Relaxed structures from a DFT study of interstitial H in C (Fd-3m)

They can include metastable forms and reference structures, such as a clean host or a free molecule. Learned potentials proposed many of the starting structures, and made any amorphous part.

A periodic cell (C128H, net moment 1 μB), relaxed in DD-RSH-CAM:
129
Lattice="7.1195 -7.1195 0 7.1195 0 7.1195 0 -7.1195 7.1195" pbc="T T T"
C 4.858 -3.967 1.341
C 3.124 -2.232 1.331
C 1.384 -0.491 1.302
C 6.474 -5.579 1.539
C 7.565 -8.447 2.209
C 3.985 -4.883 2.236
C 2.221 -3.111 2.225
C 5.737 -6.641 2.271
C 6.674 -7.548 3.108
C 8.439 -5.782 3.109
C 3.105 -3.997 3.121
C 1.333 -2.218 3.111
C 4.89 -2.213 3.12
C 3.11 -0.441 3.111
C 4.86 -5.778 3.15
C 6.669 -3.967 3.152
C 7.564 -10.232 4.005
C 5.787 -8.451 3.999
C 9.34 -8.45 4.004
C 3.995 -6.67 4.012
C 7.56 -6.67 4.005
C 2.221 -4.893 4.007
C 5.772 -4.883 4.023
C 3.999 -3.108 4.01
C 6.675 -9.344 4.893
C 4.898 -7.564 4.891
C 8.453 -7.561 4.895
C 3.125 -5.787 4.886
C 6.672 -5.78 4.899
C 10.235 -5.784 4.894
C 1.332 -4.006 4.899
C 4.89 -3.998 4.906
C 8.455 -4.008 4.892
C 3.112 -2.221 4.898
C 6.679 -2.234 4.885
C 4.898 -0.441 4.899
C 2.26 -6.68 5.748
C 7.565 -12.029 5.79
C 5.787 -10.238 5.787
C 9.339 -10.234 5.788
C 4.015 -8.46 5.777
C 7.562 -8.454 5.784
C 11.123 -8.45 5.787
C 5.784 -6.674 5.784
C 9.343 -6.672 5.785
C 4.001 -4.893 5.787
C 7.564 -4.895 5.785
C 5.783 -3.112 5.788
C 1.383 -5.817 6.627
C 6.71 -0.493 6.625
C 6.674 -11.129 6.69
C 4.898 -9.346 6.674
C 8.453 -9.343 6.677
C 3.135 -7.575 6.663
C 6.675 -7.564 6.673
C 10.235 -7.562 6.677
C 4.896 -5.784 6.674
C 8.455 -5.783 6.676
C 12.022 -5.782 6.69
C 3.11 -4.006 6.678
C 6.676 -4.005 6.675
C 10.238 -4.007 6.673
C 4.898 -2.219 6.677
C 8.466 -2.242 6.663
C 0.646 -6.879 7.36
C 5.736 -11.965 7.598
C 9.337 -12.029 7.563
C 3.994 -10.225 7.568
C 7.559 -10.233 7.568
C 11.123 -10.233 7.564
C 2.26 -8.49 7.558
C 5.784 -8.453 7.563
C 9.343 -8.453 7.566
C 12.919 -8.448 7.562
C 4.008 -6.678 7.56
C 7.562 -6.674 7.563
C 11.123 -6.67 7.567
C 5.783 -4.895 7.564
C 9.343 -4.894 7.564
C 7.567 -3.118 7.561
H 7.12 -13.343 8.005
C 3.116 -5.787 8.45
C 8.439 -11.128 8.455
C 6.672 -9.338 8.458
C 10.236 -9.344 8.453
C 4.896 -7.564 8.454
C 8.455 -7.561 8.454
C 12.021 -7.549 8.454
C 6.677 -5.782 8.454
C 10.231 -5.78 8.458
C 4.895 -4.005 8.453
C 8.455 -4.004 8.454
C 6.679 -2.224 8.451
C 9.337 -13.793 9.329
C 11.123 -12.016 9.342
C 9.341 -10.238 9.341
C 12.906 -10.234 9.341
C 4.001 -8.451 9.344
C 7.564 -8.452 9.343
C 11.128 -8.451 9.34
C 5.784 -6.673 9.342
C 9.343 -6.673 9.345
C 7.564 -4.893 9.345
C 7.529 -11.964 9.393
C 5.773 -10.215 9.355
C 10.235 -11.126 10.231
C 8.455 -9.346 10.23
C 12.019 -9.343 10.23
C 6.675 -7.563 10.232
C 10.238 -7.564 10.231
C 4.896 -5.786 10.233
C 8.455 -5.783 10.233
C 6.676 -4.003 10.235
C 11.122 -13.793 11.124
C 9.341 -12.016 11.119
C 12.905 -12.016 11.123
C 7.56 -10.224 11.133
C 11.127 -10.236 11.121
C 5.784 -8.45 11.126
C 9.349 -8.46 11.112
C 7.567 -6.677 11.119
C 12.019 -11.127 12.014
C 10.24 -9.349 12.008
C 8.466 -7.575 11.995
C 6.679 -5.787 12.013
C 12.919 -13.795 12.909
C 11.128 -12.017 12.906
C 9.349 -10.245 12.898
C 7.57 -8.49 12.866

A periodic cell (C128H, charge -1), relaxed in DD-RSH-CAM:
129
Lattice="7.1195 -7.1195 0 7.1195 0 7.1195 0 -7.1195 7.1195" pbc="T T T"
C 4.858 -3.968 1.335
C 3.127 -2.234 1.329
C 1.382 -0.491 1.286
C 6.461 -5.557 1.559
C 7.566 -8.442 2.205
C 3.986 -4.883 2.236
C 2.222 -3.111 2.224
C 5.739 -6.626 2.27
C 6.673 -7.545 3.103
C 8.436 -5.779 3.104
C 3.105 -3.998 3.12
C 1.331 -2.217 3.109
C 4.891 -2.213 3.119
C 3.109 -0.439 3.108
C 4.859 -5.785 3.15
C 6.674 -3.966 3.153
C 7.565 -10.232 4.005
C 5.789 -8.449 3.998
C 9.34 -8.45 4.003
C 3.993 -6.668 4.014
C 7.559 -6.669 4.001
C 2.222 -4.894 4.008
C 5.772 -4.882 4.021
C 3.999 -3.108 4.01
C 6.674 -9.345 4.893
C 4.897 -7.564 4.891
C 8.453 -7.56 4.893
C 3.127 -5.789 4.885
C 6.672 -5.779 4.897
C 10.236 -5.783 4.894
C 1.331 -4.009 4.9
C 4.891 -3.998 4.906
C 8.455 -4.006 4.892
C 3.112 -2.222 4.898
C 6.682 -2.236 4.882
C 4.901 -0.44 4.899
C 2.26 -6.673 5.749
C 7.566 -12.032 5.795
C 5.789 -10.24 5.79
C 9.339 -10.235 5.789
C 4.015 -8.459 5.779
C 7.563 -8.454 5.783
C 11.124 -8.45 5.787
C 5.784 -6.673 5.783
C 9.344 -6.672 5.785
C 4 -4.893 5.786
C 7.563 -4.895 5.784
C 5.784 -3.111 5.787
C 1.38 -5.832 6.628
C 6.724 -0.492 6.625
C 6.673 -11.135 6.693
C 4.897 -9.347 6.674
C 8.452 -9.344 6.678
C 3.133 -7.574 6.663
C 6.675 -7.564 6.673
C 10.237 -7.561 6.677
C 4.895 -5.784 6.674
C 8.455 -5.783 6.675
C 12.028 -5.782 6.693
C 3.108 -4.009 6.68
C 6.676 -4.004 6.675
C 10.239 -4.006 6.674
C 4.9 -2.218 6.678
C 8.466 -2.241 6.662
C 0.659 -6.901 7.34
C 5.738 -11.965 7.613
C 9.33 -12.032 7.563
C 3.992 -10.223 7.57
C 7.558 -10.236 7.569
C 11.123 -10.233 7.563
C 2.261 -8.49 7.564
C 5.784 -8.454 7.564
C 9.344 -8.453 7.565
C 12.922 -8.443 7.559
C 4.007 -6.678 7.56
C 7.563 -6.674 7.563
C 11.128 -6.669 7.568
C 5.783 -4.894 7.563
C 9.344 -4.894 7.564
C 7.567 -3.116 7.56
H 7.119 -13.347 8.009
C 3.112 -5.788 8.449
C 6.679 -2.22 8.449
C 8.437 -11.133 8.457
C 6.671 -9.339 8.459
C 10.236 -9.344 8.454
C 4.895 -7.564 8.453
C 8.456 -7.562 8.454
C 12.028 -7.545 8.455
C 6.676 -5.782 8.454
C 10.232 -5.78 8.458
C 4.894 -4.004 8.453
C 8.455 -4.003 8.453
C 9.331 -13.794 9.325
C 11.121 -12.017 9.342
C 9.338 -10.239 9.34
C 12.906 -10.233 9.34
C 4.001 -8.452 9.344
C 7.564 -8.453 9.343
C 11.13 -8.449 9.339
C 5.784 -6.674 9.342
C 9.344 -6.673 9.345
C 7.564 -4.892 9.345
C 7.515 -11.964 9.392
C 5.773 -10.217 9.355
C 10.234 -11.126 10.231
C 8.455 -9.346 10.232
C 12.019 -9.342 10.229
C 6.676 -7.563 10.233
C 10.239 -7.564 10.232
C 4.896 -5.786 10.233
C 8.455 -5.784 10.234
C 6.676 -4.003 10.235
C 11.122 -13.794 11.124
C 9.339 -12.017 11.118
C 12.906 -12.017 11.125
C 7.557 -10.221 11.136
C 11.127 -10.236 11.121
C 5.784 -8.452 11.126
C 9.348 -8.459 11.112
C 7.568 -6.679 11.12
C 12.019 -11.127 12.016
C 10.24 -9.349 12.009
C 8.467 -7.575 11.996
C 6.68 -5.789 12.017
C 12.921 -13.797 12.913
C 11.131 -12.018 12.909
C 9.348 -10.245 12.899
C 7.565 -8.491 12.865

A periodic cell (C128H, charge -1), relaxed in DD-RSH-CAM:
129
Lattice="7.1195 -7.1195 0 7.1195 0 7.1195 0 -7.1195 7.1195" pbc="T T T"
C 4.887 -3.999 1.304
C 3.114 -2.225 1.326
C 1.369 -0.481 1.302
C 6.9 -6.009 1.557
C 7.558 -8.475 2.22
H 7.512 -6.613 2.161
C 4.003 -4.889 2.213
C 2.222 -3.115 2.22
C 5.747 -6.705 2.253
C 6.639 -7.601 3.149
C 4.887 -5.782 3.106
C 8.489 -5.753 3.149
C 3.113 -4.004 3.107
C 6.672 -3.996 3.108
C 1.332 -2.229 3.11
C 4.893 -2.225 3.107
C 3.119 -0.443 3.111
C 7.558 -10.234 4.003
C 5.774 -8.47 4.017
C 9.338 -8.451 4
C 3.998 -6.67 4.001
C 7.558 -6.671 4.024
C 2.22 -4.891 4.001
C 5.781 -4.892 3.998
C 3.999 -3.113 3.998
C 6.667 -9.345 4.894
C 4.889 -7.564 4.894
C 8.451 -7.562 4.898
C 3.112 -5.783 4.89
C 6.671 -5.781 4.897
C 10.233 -5.777 4.893
C 1.327 -4.005 4.893
C 4.892 -4.003 4.888
C 8.454 -4 4.894
C 3.111 -2.222 4.89
C 6.673 -2.222 4.89
C 4.894 -0.439 4.892
C 7.551 -12.01 5.785
C 5.786 -10.225 5.773
C 9.337 -10.233 5.781
C 7.558 -8.455 5.783
C 4 -8.45 5.78
C 11.119 -8.45 5.78
C 2.222 -6.671 5.778
C 5.778 -6.672 5.783
C 9.342 -6.672 5.782
C 4 -4.892 5.78
C 7.56 -4.891 5.783
C 5.779 -3.112 5.78
C 6.644 -11.121 6.669
C 4.89 -9.341 6.669
C 8.447 -9.345 6.673
C 3.116 -7.565 6.668
C 6.671 -7.563 6.672
C 10.233 -7.559 6.673
C 1.33 -5.784 6.665
C 4.892 -5.782 6.671
C 8.452 -5.782 6.671
C 12.008 -5.755 6.668
C 3.11 -4.003 6.671
C 6.672 -4.003 6.67
C 10.23 -4.001 6.669
C 4.892 -2.22 6.67
C 8.454 -2.227 6.668
C 6.672 -0.44 6.664
C 7.594 -13.827 7.526
C 5.702 -11.938 7.488
C 9.337 -12.013 7.561
C 3.99 -10.222 7.566
C 7.55 -10.237 7.559
C 11.119 -10.231 7.56
C 2.239 -8.473 7.555
C 5.779 -8.453 7.56
C 9.338 -8.452 7.559
C 12.9 -8.45 7.56
C 4.002 -6.672 7.559
C 7.56 -6.673 7.56
C 11.123 -6.664 7.557
C 5.78 -4.892 7.561
C 9.34 -4.892 7.56
C 7.559 -3.115 7.559
C 6.67 -9.345 8.449
C 4.893 -7.563 8.449
C 12.006 -7.558 8.45
C 3.118 -5.781 8.45
C 6.672 -5.783 8.45
C 10.234 -5.78 8.448
C 8.452 -4.004 8.449
C 6.671 -2.229 8.449
C 8.449 -11.117 8.452
C 10.231 -9.341 8.451
C 8.452 -7.562 8.451
C 4.891 -4.003 8.451
C 9.362 -13.791 9.34
C 11.122 -12.011 9.341
C 5.777 -10.236 9.331
C 9.341 -10.229 9.338
C 12.898 -10.234 9.34
C 4.002 -8.454 9.339
C 7.557 -8.452 9.339
C 11.118 -8.453 9.337
C 5.78 -6.672 9.34
C 9.34 -6.67 9.339
C 7.559 -4.892 9.34
C 7.594 -11.978 9.376
C 10.235 -11.119 10.233
C 8.451 -9.34 10.229
C 12.008 -9.345 10.232
C 6.672 -7.561 10.231
C 10.23 -7.561 10.229
C 4.893 -5.782 10.231
C 8.451 -5.782 10.23
C 6.67 -4.004 10.231
C 11.121 -13.791 11.122
C 9.358 -12.005 11.14
C 12.898 -12.011 11.121
C 7.558 -10.229 11.121
C 11.12 -10.231 11.118
C 5.779 -8.452 11.119
C 9.339 -8.451 11.119
C 7.559 -6.67 11.12
C 12.01 -11.12 12.009
C 10.231 -9.341 12.009
C 8.451 -7.562 12.008
C 6.67 -5.781 12.013
C 12.896 -13.783 12.904
C 11.11 -12.017 12.891
C 9.337 -10.232 12.9
C 7.558 -8.454 12.897

A periodic cell (C128H, net moment 1 μB), relaxed in HSE06:
129
Lattice="7.1195 -7.1195 0 7.1195 0 7.1195 0 -7.1195 7.1195" pbc="T T T"
C 6.68 -5.788 1.333
C 4.908 -4.01 1.341
C 1.338 -0.459 1.33
C 3.153 -2.231 1.372
C 7.568 -8.457 2.225
C 5.787 -6.676 2.224
C 4.01 -4.899 2.23
C 2.235 -3.125 2.244
C 6.678 -7.566 3.115
C 4.9 -5.787 3.119
C 8.456 -5.784 3.115
C 3.123 -4.01 3.126
C 6.68 -4.002 3.12
C 1.34 -2.227 3.12
C 4.887 -2.221 3.106
C 3.113 -0.443 3.113
C 7.563 -10.234 4.005
C 5.784 -8.455 4.005
C 9.343 -8.453 4.005
C 4.003 -6.676 4.008
C 7.564 -6.674 4.004
C 2.224 -4.896 4.008
C 5.787 -4.894 4.008
C 4.006 -3.114 4.008
C 6.628 -2.191 4.847
C 6.677 -9.343 4.895
C 4.896 -7.566 4.897
C 8.456 -7.564 4.895
C 3.114 -5.788 4.899
C 6.679 -5.784 4.897
C 10.231 -5.781 4.894
C 1.337 -4.003 4.896
C 4.901 -4.002 4.898
C 8.457 -3.999 4.911
C 3.115 -2.223 4.896
C 4.877 -0.433 4.883
C 7.56 -12.008 5.781
C 5.785 -10.233 5.784
C 9.344 -10.233 5.785
C 4.005 -8.457 5.788
C 7.564 -8.453 5.785
C 11.119 -8.45 5.781
C 2.209 -6.679 5.783
C 5.783 -6.673 5.784
C 9.343 -6.675 5.784
C 4.005 -4.894 5.785
C 7.567 -4.894 5.788
C 5.788 -3.099 5.783
C 6.628 -0.396 6.641
C 6.677 -11.122 6.675
C 4.901 -9.347 6.678
C 8.456 -9.343 6.674
C 3.112 -7.578 6.676
C 6.676 -7.563 6.674
C 10.235 -7.564 6.675
C 1.333 -5.783 6.671
C 4.896 -5.783 6.675
C 8.46 -5.788 6.678
C 12.006 -5.774 6.673
C 3.117 -4.005 6.674
C 6.691 -3.998 6.676
C 10.273 -4.04 6.681
C 4.895 -2.221 6.671
C 8.665 -2.43 6.881
C 7.563 -13.798 7.548
C 12.907 -8.452 7.548
C 5.788 -12.016 7.564
C 9.341 -12.013 7.562
C 4.023 -10.245 7.575
C 7.564 -10.232 7.564
C 11.123 -10.231 7.562
C 2.273 -8.487 7.612
C 5.785 -8.454 7.563
C 9.343 -8.454 7.564
C 4 -6.676 7.561
C 7.564 -6.675 7.563
C 11.126 -6.678 7.565
C 5.786 -4.889 7.561
C 9.355 -4.913 7.575
C 7.596 -3.16 7.611
C 6.691 -2.224 8.449
C 8.455 -11.123 8.455
C 6.676 -9.343 8.454
C 10.235 -9.343 8.455
C 4.895 -7.563 8.451
C 8.456 -7.564 8.454
C 12.021 -7.567 8.453
C 3.113 -5.784 8.451
C 6.676 -5.782 8.451
C 10.243 -5.795 8.461
C 4.896 -4 8.451
C 8.463 -4.04 8.491
C 9.34 -13.795 9.339
C 7.564 -12.014 9.345
C 11.12 -12.01 9.34
C 5.787 -10.234 9.347
C 9.341 -10.231 9.344
C 12.906 -10.23 9.339
C 7.561 -8.451 9.339
C 11.123 -8.454 9.344
C 5.777 -6.667 9.333
C 9.345 -6.677 9.347
C 4.013 -8.456 9.353
C 7.565 -4.902 9.352
C 10.233 -11.119 10.235
C 8.453 -9.34 10.234
C 12.016 -9.343 10.233
C 6.665 -7.553 10.214
C 10.234 -7.567 10.24
C 4.89 -5.778 10.229
C 8.454 -5.775 10.226
C 6.675 -4.001 10.232
C 11.112 -13.786 11.118
C 9.34 -12.008 11.126
C 12.897 -12.002 11.118
C 7.563 -10.218 11.129
C 11.119 -10.23 11.126
C 9.328 -8.452 11.13
C 5.748 -8.446 11.088
C 7.557 -6.638 11.087
C 12.013 -11.12 12.014
C 10.232 -9.345 12.029
C 8.423 -7.517 11.968
C 6.665 -5.765 12.004
C 7.355 -8.247 12.698
C 12.866 -13.757 12.897
C 11.132 -12.023 12.906
C 9.392 -10.281 12.938
H 8.012 -8.896 13.349

A periodic cell (C128H, net moment 1 μB), relaxed in DD-RSH-CAM:
129
Lattice="7.1195 -7.1195 0 7.1195 0 7.1195 0 -7.1195 7.1195" pbc="T T T"
C 6.68 -5.788 1.333
C 4.908 -4.01 1.341
C 1.338 -0.46 1.33
C 3.153 -2.231 1.372
C 7.568 -8.457 2.225
C 5.787 -6.676 2.224
C 4.01 -4.899 2.23
C 2.235 -3.125 2.244
C 6.678 -7.566 3.115
C 4.9 -5.787 3.119
C 8.456 -5.784 3.115
C 3.123 -4.01 3.126
C 6.68 -4.002 3.12
C 1.34 -2.227 3.121
C 4.888 -2.221 3.106
C 3.113 -0.443 3.113
C 7.563 -10.234 4.005
C 5.784 -8.455 4.004
C 9.343 -8.453 4.005
C 4.003 -6.676 4.008
C 7.564 -6.674 4.004
C 2.224 -4.896 4.008
C 5.787 -4.894 4.008
C 4.006 -3.114 4.008
C 6.628 -2.19 4.847
C 6.677 -9.343 4.895
C 4.896 -7.566 4.897
C 8.456 -7.564 4.895
C 3.114 -5.788 4.899
C 6.679 -5.784 4.897
C 10.231 -5.781 4.894
C 1.337 -4.003 4.896
C 4.901 -4.001 4.898
C 8.457 -3.999 4.911
C 3.115 -2.223 4.896
C 4.877 -0.433 4.883
C 7.56 -12.008 5.781
C 5.785 -10.233 5.784
C 9.344 -10.234 5.785
C 4.005 -8.457 5.788
C 7.563 -8.453 5.785
C 11.119 -8.45 5.781
C 2.209 -6.679 5.784
C 5.783 -6.673 5.784
C 9.343 -6.675 5.784
C 4.005 -4.895 5.784
C 7.567 -4.894 5.788
C 5.788 -3.099 5.783
C 6.628 -0.396 6.641
C 6.677 -11.121 6.675
C 4.901 -9.347 6.678
C 8.456 -9.343 6.674
C 3.112 -7.579 6.676
C 6.676 -7.563 6.674
C 10.235 -7.564 6.675
C 1.333 -5.783 6.671
C 4.896 -5.783 6.675
C 8.46 -5.788 6.678
C 12.007 -5.774 6.672
C 3.117 -4.005 6.674
C 6.691 -3.998 6.676
C 10.273 -4.04 6.681
C 4.895 -2.221 6.671
C 8.665 -2.43 6.88
C 7.563 -13.798 7.548
C 12.907 -8.452 7.548
C 5.788 -12.015 7.564
C 9.341 -12.013 7.562
C 4.023 -10.245 7.575
C 7.564 -10.232 7.564
C 11.122 -10.231 7.562
C 2.273 -8.488 7.612
C 5.785 -8.454 7.563
C 9.343 -8.454 7.564
C 4 -6.676 7.561
C 7.564 -6.675 7.563
C 11.126 -6.678 7.565
C 5.787 -4.888 7.561
C 9.355 -4.913 7.575
C 7.596 -3.16 7.611
C 6.691 -2.224 8.449
C 8.455 -11.123 8.455
C 6.676 -9.344 8.454
C 10.235 -9.343 8.455
C 4.895 -7.563 8.451
C 8.457 -7.564 8.454
C 12.021 -7.567 8.453
C 3.113 -5.784 8.451
C 6.676 -5.782 8.451
C 10.243 -5.795 8.46
C 4.896 -4 8.451
C 8.462 -4.04 8.491
C 9.34 -13.795 9.339
C 7.564 -12.014 9.345
C 11.12 -12.01 9.34
C 5.787 -10.234 9.347
C 9.341 -10.231 9.344
C 12.906 -10.23 9.338
C 7.561 -8.451 9.339
C 11.123 -8.454 9.344
C 5.777 -6.667 9.333
C 9.345 -6.677 9.347
C 4.013 -8.456 9.353
C 7.566 -4.902 9.352
C 10.233 -11.119 10.235
C 8.453 -9.34 10.234
C 12.016 -9.343 10.233
C 6.665 -7.553 10.214
C 10.234 -7.567 10.24
C 4.891 -5.778 10.229
C 8.454 -5.775 10.226
C 6.675 -4.001 10.232
C 11.112 -13.786 11.118
C 9.34 -12.008 11.126
C 12.897 -12.003 11.118
C 7.563 -10.218 11.129
C 11.119 -10.23 11.126
C 9.328 -8.453 11.13
C 5.747 -8.447 11.088
C 7.557 -6.638 11.087
C 12.013 -11.12 12.014
C 10.232 -9.345 12.03
C 8.422 -7.517 11.968
C 6.665 -5.765 12.004
C 7.354 -8.248 12.698
C 12.866 -13.757 12.897
C 11.132 -12.023 12.906
C 9.393 -10.281 12.938
H 8.012 -8.896 13.349
